Relaxed structures: BaNi2As2

In BaNi2As2, every Ni atom was replaced by Co, Zn or Pd. Each began in the structure of BaNi2As2, and the atoms and the lattice relaxed within its symmetry.

BaCo2As2 (I4/mmm), spin-polarized, relaxed in PBE (GPAW):
{"group": "I4/mmm", "cell": {"a": 3.986, "c": 12.597}, "sites": [["As", "4e", 0, 0, 0.3467], ["Ba", "2a", 0, 0, 0], ["Co", "4d", 0, 0.5, 0.25]]}

BaZn2As2 (I4/mmm), relaxed in PBE (GPAW):
{"group": "I4/mmm", "cell": {"a": 4.158, "c": 13.653}, "sites": [["As", "4e", 0, 0, 0.3635], ["Ba", "2a", 0, 0, 0], ["Zn", "4d", 0, 0.5, 0.25]]}

BaPd2As2 (I4/mmm), held on the lattice of BaNi2As2, relaxed in PBE (GPAW):
{"group": "I4/mmm", "cell": {"a": 4.152, "c": 11.868}, "sites": [["As", "4e", 0, 0, 0.3682], ["Ba", "2a", 0, 0, 0], ["Pd", "4d", 0, 0.5, 0.25]]}
